Relaxed structures: HfV2O4

In HfV2O4, every V atom was replaced by Nb or Ta. Each began in the structure of HfV2O4, and the atoms and the lattice relaxed within its symmetry.

HfV2O4 (I41/amd), spin-polarized, relaxed in r2SCAN:
{"group": "I4_1/amd", "origin": 2, "cell": {"a": 6.604, "c": 6.639}, "sites": [["Hf", "4b", 0, 0.25, 0.375], ["O", "16h", 0, 0.0588, 0.6877], ["V", "8c", 0, 0, 0]]}

HfV2O4 (I41/amd), spin-polarized, relaxed in r2SCAN+D3(BJ):
{"group": "I4_1/amd", "origin": 2, "cell": {"a": 6.585, "c": 6.597}, "sites": [["Hf", "4b", 0, 0.25, 0.375], ["O", "16h", 0, 0.0596, 0.6871], ["V", "8c", 0, 0, 0]]}

HfV2O4 (I41/amd), spin-polarized, relaxed in HISS:
{"group": "I4_1/amd", "origin": 2, "cell": {"a": 6.602, "c": 6.692}, "sites": [["Hf", "4b", 0, 0.25, 0.375], ["O", "16h", 0, 0.0572, 0.6883], ["V", "8c", 0, 0, 0]]}

HfV2O4 (I41/amd), spin-polarized, relaxed in HSE06:
{"group": "I4_1/amd", "origin": 2, "cell": {"a": 6.605, "c": 6.666}, "sites": [["Hf", "4b", 0, 0.25, 0.375], ["O", "16h", 0, 0.0581, 0.6881], ["V", "8c", 0, 0, 0]]}

HfNb2O4 (I41/amd), unstable to distortion according to a learned potential, relaxed in PBEsol:
{"group": "I4_1/amd", "origin": 2, "cell": {"a": 6.72, "c": 6.747}, "sites": [["Hf", "4b", 0, 0.25, 0.375], ["Nb", "8c", 0, 0, 0], ["O", "16h", 0, 0.0572, 0.673]]}

HfNb2O4 (I41/amd), unstable to distortion according to a learned potential, relaxed in HISS:
{"group": "I4_1/amd", "origin": 2, "cell": {"a": 6.694, "c": 6.799}, "sites": [["Hf", "4b", 0, 0.25, 0.375], ["Nb", "8c", 0, 0, 0], ["O", "16h", 0, 0.0559, 0.6725]]}

HfTa2O4 (I41/amd), unstable to distortion according to a learned potential, relaxed in PBEsol:
{"group": "I4_1/amd", "origin": 2, "cell": {"a": 6.721, "c": 6.746}, "sites": [["Hf", "4b", 0, 0.25, 0.375], ["O", "16h", 0, 0.0603, 0.6708], ["Ta", "8c", 0, 0, 0]]}

HfTa2O4 (I41/amd), unstable to distortion according to a learned potential, relaxed in HISS:
{"group": "I4_1/amd", "origin": 2, "cell": {"a": 6.686, "c": 6.809}, "sites": [["Hf", "4b", 0, 0.25, 0.375], ["O", "16h", 0, 0.0589, 0.6696], ["Ta", "8c", 0, 0, 0]]}

HfTa2O4 (I41/amd), unstable to distortion according to a learned potential, relaxed in HSE06:
{"group": "I4_1/amd", "origin": 2, "cell": {"a": 6.712, "c": 6.805}, "sites": [["Hf", "4b", 0, 0.25, 0.375], ["O", "16h", 0, 0.0592, 0.6701], ["Ta", "8c", 0, 0, 0]]}

HfNb2O4 (I41/amd), held on the lattice of HfV2O4, relaxed in r2SCAN:
{"group": "I4_1/amd", "origin": 2, "cell": {"a": 6.604, "c": 6.64}, "sites": [["Hf", "4b", 0, 0.25, 0.375], ["Nb", "8c", 0, 0, 0], ["O", "16h", 0, 0.0573, 0.6702]]}

HfNb2O4 (I41/amd), held on the lattice of HfV2O4, relaxed in PBEsol:
{"group": "I4_1/amd", "origin": 2, "cell": {"a": 6.559, "c": 6.479}, "sites": [["Hf", "4b", 0, 0.25, 0.375], ["Nb", "8c", 0, 0, 0], ["O", "16h", 0, 0.0596, 0.6696]]}

HfNb2O4 (started in I41/amd), held on the lattice of HfV2O4, relaxed in r2SCAN+D3(BJ):
{"group": "Imma", "cell": {"a": 6.584, "b": 6.587, "c": 6.596}, "sites": [["Hf", "4e", 0, 0.25, 0.3749], ["Nb", "4a", 0, 0, 0], ["Nb", "4d", 0.25, 0.25, 0.75], ["O", "8h", 0, 0.0578, 0.6697], ["O", "8i", 0.1922, 0.25, 0.0803]]}

HfNb2O4 (I41/amd), held on the lattice of HfV2O4, relaxed in HISS:
{"group": "I4_1/amd", "origin": 2, "cell": {"a": 6.602, "c": 6.69}, "sites": [["Hf", "4b", 0, 0.25, 0.375], ["Nb", "8c", 0, 0, 0], ["O", "16h", 0, 0.0571, 0.671]]}

HfNb2O4 (started in I41/amd), held on the lattice of HfV2O4, relaxed in HSE06:
{"group": "Imma", "cell": {"a": 6.604, "b": 6.607, "c": 6.66}, "sites": [["Hf", "4e", 0, 0.25, 0.3748], ["Nb", "4a", 0, 0, 0], ["Nb", "4d", 0.25, 0.25, 0.75], ["O", "8h", 0, 0.0576, 0.671], ["O", "8i", 0.1924, 0.25, 0.079]]}
